Relaxed structures: AgCu3Al6

In AgCu3Al6, one Al atom in 18 (site 2 of 6) was replaced by Si, Hg or Pb. All runs used one cell of 30 atoms, in which the atoms and the lattice relaxed.

Si substituting for Al (site 2 of 6) in AgCu3Al6 (P3m1), 1 in 18, relaxed in r2SCAN:
{"group": "P31m", "cell": {"a": 7.179, "c": 10.322}, "sites": [["Ag", "3c", 0, 0.3176, 0.9128], ["Al", "1a", 0, 0, 0.3225], ["Al", "2b", "1/3", "2/3", 0.3284], ["Al", "2b", "1/3", "2/3", 0.8197], ["Al", "3c", 0, 0.3319, 0.6647], ["Al", "3c", 0, 0.3336, 0.1803], ["Al", "3c", 0, 0.6594, 0.0275], ["Al", "3c", 0, 0.6633, 0.4963], ["Cu", "1a", 0, 0, 0.0895], ["Cu", "1a", 0, 0, 0.5617], ["Cu", "2b", "1/3", "2/3", 0.0896], ["Cu", "2b", "1/3", "2/3", 0.5813], ["Cu", "3c", 0, 0.3323, 0.4183], ["Si", "1a", 0, 0, 0.7884]]}

Si substituting for Al (site 2 of 6) in AgCu3Al6 (P3m1), 1 in 18, relaxed in PBEsol:
{"group": "P31m", "cell": {"a": 7.17, "c": 10.291}, "sites": [["Ag", "3c", 0, 0.3214, 0.9141], ["Al", "1a", 0, 0, 0.323], ["Al", "2b", "1/3", "2/3", 0.3269], ["Al", "2b", "1/3", "2/3", 0.8179], ["Al", "3c", 0, 0.332, 0.6654], ["Al", "3c", 0, 0.3337, 0.1808], ["Al", "3c", 0, 0.6616, 0.0262], ["Al", "3c", 0, 0.6643, 0.4968], ["Cu", "1a", 0, 0, 0.0886], ["Cu", "1a", 0, 0, 0.5646], ["Cu", "2b", "1/3", "2/3", 0.0869], ["Cu", "2b", "1/3", "2/3", 0.5789], ["Cu", "3c", 0, 0.333, 0.4192], ["Si", "1a", 0, 0, 0.7952]]}

Si substituting for Al (site 2 of 6) in AgCu3Al6 (P3m1), 1 in 18, relaxed in r2SCAN+SOC:
{"group": "P31m", "cell": {"a": 7.177, "c": 10.322}, "sites": [["Ag", "3c", 0, 0.3176, 0.0873], ["Al", "1a", 0, 0, 0.6774], ["Al", "2b", "1/3", "2/3", 0.1802], ["Al", "2b", "1/3", "2/3", 0.6716], ["Al", "3c", 0, 0.3319, 0.3352], ["Al", "3c", 0, 0.3337, 0.8198], ["Al", "3c", 0, 0.6594, 0.9729], ["Al", "3c", 0, 0.6634, 0.5036], ["Cu", "1a", 0, 0, 0.4381], ["Cu", "1a", 0, 0, 0.9104], ["Cu", "2b", "1/3", "2/3", 0.4187], ["Cu", "2b", "1/3", "2/3", 0.9103], ["Cu", "3c", 0, 0.3324, 0.5817], ["Si", "1a", 0, 0, 0.2113]]}

Si substituting for Al (site 2 of 6) in AgCu3Al6 (P3m1), 1 in 18, relaxed in HSE06:
{"group": "P31m", "cell": {"a": 7.225, "c": 10.367}, "sites": [["Ag", "3c", 0, 0.3178, 0.9147], ["Al", "1a", 0, 0, 0.321], ["Al", "2b", "1/3", "2/3", 0.3268], ["Al", "2b", "1/3", "2/3", 0.8189], ["Al", "3c", 0, 0.3308, 0.6667], ["Al", "3c", 0, 0.3349, 0.1812], ["Al", "3c", 0, 0.6598, 0.0274], ["Al", "3c", 0, 0.6635, 0.4968], ["Cu", "1a", 0, 0, 0.0885], ["Cu", "1a", 0, 0, 0.5583], ["Cu", "2b", "1/3", "2/3", 0.0867], ["Cu", "2b", "1/3", "2/3", 0.5803], ["Cu", "3c", 0, 0.3331, 0.4198], ["Si", "1a", 0, 0, 0.7869]]}

Hg substituting for Al (site 2 of 6) in AgCu3Al6 (P3m1), 1 in 18, relaxed in r2SCAN:
{"group": "P31m", "cell": {"a": 7.249, "c": 10.228}, "sites": [["Ag", "3c", 0, 0.3513, 0.0802], ["Al", "1a", 0, 0, 0.6784], ["Al", "2b", "1/3", "2/3", 0.1876], ["Al", "2b", "1/3", "2/3", 0.6748], ["Al", "3c", 0, 0.3342, 0.8188], ["Al", "3c", 0, 0.3354, 0.3352], ["Al", "3c", 0, 0.6639, 0.5033], ["Al", "3c", 0, 0.6726, 0.9718], ["Cu", "1a", 0, 0, 0.4414], ["Cu", "1a", 0, 0, 0.9123], ["Cu", "2b", "1/3", "2/3", 0.426], ["Cu", "2b", "1/3", "2/3", 0.9153], ["Cu", "3c", 0, 0.3311, 0.5808], ["Hg", "1a", 0, 0, 0.19]]}

Hg substituting for Al (site 2 of 6) in AgCu3Al6 (P3m1), 1 in 18, relaxed in PBEsol:
{"group": "P31m", "cell": {"a": 7.25, "c": 10.166}, "sites": [["Ag", "3c", 0, 0.3514, 0.0787], ["Al", "1a", 0, 0, 0.6794], ["Al", "2b", "1/3", "2/3", 0.1876], ["Al", "2b", "1/3", "2/3", 0.6761], ["Al", "3c", 0, 0.3339, 0.3337], ["Al", "3c", 0, 0.3343, 0.8179], ["Al", "3c", 0, 0.6639, 0.504], ["Al", "3c", 0, 0.6733, 0.9724], ["Cu", "1a", 0, 0, 0.4422], ["Cu", "1a", 0, 0, 0.9141], ["Cu", "2b", "1/3", "2/3", 0.4274], ["Cu", "2b", "1/3", "2/3", 0.9179], ["Cu", "3c", 0, 0.3309, 0.579], ["Hg", "1a", 0, 0, 0.1893]]}

Hg substituting for Al (site 2 of 6) in AgCu3Al6 (P3m1), 1 in 18, relaxed in r2SCAN+SOC:
{"group": "P31m", "cell": {"a": 7.247, "c": 10.219}, "sites": [["Ag", "3c", 0, 0.6491, 0.0802], ["Al", "1a", 0, 0, 0.6785], ["Al", "2b", "1/3", "2/3", 0.1874], ["Al", "2b", "1/3", "2/3", 0.6748], ["Al", "3c", 0, 0.3274, 0.9726], ["Al", "3c", 0, 0.3363, 0.5032], ["Al", "3c", 0, 0.6655, 0.3349], ["Al", "3c", 0, 0.6659, 0.8188], ["Cu", "1a", 0, 0, 0.4414], ["Cu", "1a", 0, 0, 0.9125], ["Cu", "2b", "1/3", "2/3", 0.4257], ["Cu", "2b", "1/3", "2/3", 0.9154], ["Cu", "3c", 0, 0.669, 0.5807], ["Hg", "1a", 0, 0, 0.19]]}

Hg substituting for Al (site 2 of 6) in AgCu3Al6 (P3m1), 1 in 18, relaxed in HSE06:
{"group": "P31m", "cell": {"a": 7.312, "c": 10.228}, "sites": [["Ag", "3c", 0, 0.3513, 0.9217], ["Al", "1a", 0, 0, 0.3201], ["Al", "2b", "1/3", "2/3", 0.3228], ["Al", "2b", "1/3", "2/3", 0.8115], ["Al", "3c", 0, 0.3339, 0.1824], ["Al", "3c", 0, 0.3351, 0.6669], ["Al", "3c", 0, 0.6642, 0.4971], ["Al", "3c", 0, 0.6732, 0.0281], ["Cu", "1a", 0, 0, 0.0853], ["Cu", "1a", 0, 0, 0.5574], ["Cu", "2b", "1/3", "2/3", 0.081], ["Cu", "2b", "1/3", "2/3", 0.5716], ["Cu", "3c", 0, 0.3311, 0.4214], ["Hg", "1a", 0, 0, 0.8102]]}

Pb substituting for Al (site 2 of 6) in AgCu3Al6 (P3m1), 1 in 18, relaxed in r2SCAN:
{"group": "P31m", "cell": {"a": 7.239, "c": 10.471}, "sites": [["Ag", "3c", 0, 0.3681, 0.9167], ["Al", "1a", 0, 0, 0.3329], ["Al", "2b", "1/3", "2/3", 0.3222], ["Al", "2b", "1/3", "2/3", 0.8031], ["Al", "3c", 0, 0.3342, 0.1812], ["Al", "3c", 0, 0.3463, 0.6596], ["Al", "3c", 0, 0.6689, 0.4953], ["Al", "3c", 0, 0.6802, 0.0365], ["Cu", "1a", 0, 0, 0.1113], ["Cu", "1a", 0, 0, 0.5644], ["Cu", "2b", "1/3", "2/3", 0.0831], ["Cu", "2b", "1/3", "2/3", 0.5678], ["Cu", "3c", 0, 0.3375, 0.4167], ["Pb", "1a", 0, 0, 0.8209]]}

Pb substituting for Al (site 2 of 6) in AgCu3Al6 (P3m1), 1 in 18, relaxed in PBEsol:
{"group": "P31m", "cell": {"a": 7.225, "c": 10.447}, "sites": [["Ag", "3c", 0, 0.3673, 0.0821], ["Al", "1a", 0, 0, 0.6671], ["Al", "2b", "1/3", "2/3", 0.1962], ["Al", "2b", "1/3", "2/3", 0.6788], ["Al", "3c", 0, 0.3344, 0.8183], ["Al", "3c", 0, 0.346, 0.3393], ["Al", "3c", 0, 0.669, 0.5047], ["Al", "3c", 0, 0.6809, 0.965], ["Cu", "1a", 0, 0, 0.4357], ["Cu", "1a", 0, 0, 0.8889], ["Cu", "2b", "1/3", "2/3", 0.4331], ["Cu", "2b", "1/3", "2/3", 0.9189], ["Cu", "3c", 0, 0.3379, 0.5822], ["Pb", "1a", 0, 0, 0.1792]]}

Pb substituting for Al (site 2 of 6) in AgCu3Al6 (P3m1), 1 in 18, relaxed in r2SCAN+SOC:
{"group": "P31m", "cell": {"a": 7.237, "c": 10.464}, "sites": [["Ag", "3c", 0, 0.6327, 0.9168], ["Al", "1a", 0, 0, 0.3327], ["Al", "2b", "1/3", "2/3", 0.3223], ["Al", "2b", "1/3", "2/3", 0.8035], ["Al", "3c", 0, 0.3201, 0.0361], ["Al", "3c", 0, 0.3314, 0.4952], ["Al", "3c", 0, 0.6535, 0.6599], ["Al", "3c", 0, 0.666, 0.1811], ["Cu", "1a", 0, 0, 0.1111], ["Cu", "1a", 0, 0, 0.5641], ["Cu", "2b", "1/3", "2/3", 0.0829], ["Cu", "2b", "1/3", "2/3", 0.5682], ["Cu", "3c", 0, 0.6627, 0.4168], ["Pb", "1a", 0, 0, 0.8202]]}

Pb substituting for Al (site 2 of 6) in AgCu3Al6 (P3m1), 1 in 18, relaxed in HSE06:
{"group": "P31m", "cell": {"a": 7.288, "c": 10.509}, "sites": [["Ag", "3c", 0, 0.3671, 0.0821], ["Al", "1a", 0, 0, 0.6678], ["Al", "2b", "1/3", "2/3", 0.1971], ["Al", "2b", "1/3", "2/3", 0.6798], ["Al", "3c", 0, 0.3338, 0.8181], ["Al", "3c", 0, 0.3477, 0.3384], ["Al", "3c", 0, 0.6688, 0.5037], ["Al", "3c", 0, 0.6806, 0.9645], ["Cu", "1a", 0, 0, 0.4368], ["Cu", "1a", 0, 0, 0.8894], ["Cu", "2b", "1/3", "2/3", 0.4337], ["Cu", "2b", "1/3", "2/3", 0.9199], ["Cu", "3c", 0, 0.3376, 0.5817], ["Pb", "1a", 0, 0, 0.1799]]}
